Relaxed structures: Mn3B2

One point defect at a time was put into Mn3B2: B vacancy; Mn vacancy (4-fold site). The perfect cell has 40 atoms. Its lattice was held, and the atoms relaxed.

Mn3B2 (P4/mbm), spin-polarized, relaxed in r2SCAN:
{"group": "P4/mbm", "cell": {"a": 5.469, "c": 2.959}, "sites": [["B", "4g", 0.1176, 0.6176, 0], ["Mn", "2a", 0, 0, 0], ["Mn", "4h", 0.1725, 0.3275, 0.5]]}

A neutral B vacancy in Mn3B2 (P4/mbm), 40-atom cell, spin-polarized, relaxed in r2SCAN:
{"group": "Imm2", "cell": {"a": 7.734, "b": 11.835, "c": 7.734}, "sites": [["B", "2a", 0, 0, 0.1148], ["B", "2b", 0, 0.5, 0.1186], ["B", "2b", 0, 0.5, 0.8823], ["B", "4c", 0.1167, 0, 0.5008], ["B", "4c", 0.1195, 0.5, 0.5001], ["B", "4d", 0, 0.246, 0.8825], ["B", "4d", 0, 0.2515, 0.1182], ["B", "8e", 0.1179, 0.2505, 0.4995], ["Mn", "4c", 0.2442, 0, 0.7518], ["Mn", "4c", 0.249, 0, 0.2491], ["Mn", "4d", 0, 0.1245, 0.3265], ["Mn", "4d", 0, 0.1284, 0.6651], ["Mn", "4d", 0, 0.3751, 0.6736], ["Mn", "4d", 0, 0.3755, 0.3284], ["Mn", "8e", 0.1724, 0.3751, 0.9988], ["Mn", "8e", 0.173, 0.1264, 0.0046], ["Mn", "8e", 0.2495, 0.2488, 0.7498]]}

A neutral B vacancy in Mn3B2 (P4/mbm), 40-atom cell, spin-polarized, relaxed in PBEsol:
{"group": "Imm2", "cell": {"a": 7.63, "b": 11.628, "c": 7.63}, "sites": [["B", "2a", 0, 0, 0.1142], ["B", "2b", 0, 0.5, 0.1204], ["B", "2b", 0, 0.5, 0.881], ["B", "4c", 0.1186, 0, 0.5014], ["B", "4c", 0.1202, 0.5, 0.5005], ["B", "4d", 0, 0.2457, 0.8809], ["B", "4d", 0, 0.2499, 0.1192], ["B", "8e", 0.1194, 0.2504, 0.5001], ["Mn", "4c", 0.2462, 0, 0.7516], ["Mn", "4c", 0.2493, 0, 0.2493], ["Mn", "4d", 0, 0.1245, 0.3256], ["Mn", "4d", 0, 0.1257, 0.6685], ["Mn", "4d", 0, 0.3742, 0.6737], ["Mn", "4d", 0, 0.3754, 0.3286], ["Mn", "8e", 0.1717, 0.3744, 0.9994], ["Mn", "8e", 0.1723, 0.1234, 0.0017], ["Mn", "8e", 0.2499, 0.2484, 0.7501]]}

A neutral Mn vacancy (4-fold site) in Mn3B2 (P4/mbm), 40-atom cell, spin-polarized, relaxed in r2SCAN:
{"group": "I4/m", "cell": {"a": 7.734, "c": 11.835}, "sites": [["B", "8h", 0.1331, 0.7504, 0.5], ["B", "8h", 0.1344, 0.7432, 0], ["B", "16i", 0.1327, 0.7487, 0.2504], ["Mn", "2b", 0, 0, 0.5], ["Mn", "4c", 0, 0.5, 0], ["Mn", "4d", 0, 0.5, 0.25], ["Mn", "4e", 0, 0, 0.2524], ["Mn", "16i", 0.0756, 0.2451, 0.3749], ["Mn", "16i", 0.0761, 0.2384, 0.1217]]}

A neutral Mn vacancy (4-fold site) in Mn3B2 (P4/mbm), 40-atom cell, spin-polarized, relaxed in PBEsol:
{"group": "I4/m", "cell": {"a": 7.63, "c": 11.628}, "sites": [["B", "8h", 0.1295, 0.7506, 0], ["B", "8h", 0.1332, 0.748, 0.5], ["B", "16i", 0.1312, 0.7493, 0.2507], ["Mn", "2b", 0, 0, 0.5], ["Mn", "4c", 0, 0.5, 0], ["Mn", "4d", 0, 0.5, 0.25], ["Mn", "4e", 0, 0, 0.2552], ["Mn", "16i", 0.0756, 0.2428, 0.1224], ["Mn", "16i", 0.0786, 0.2515, 0.3752]]}
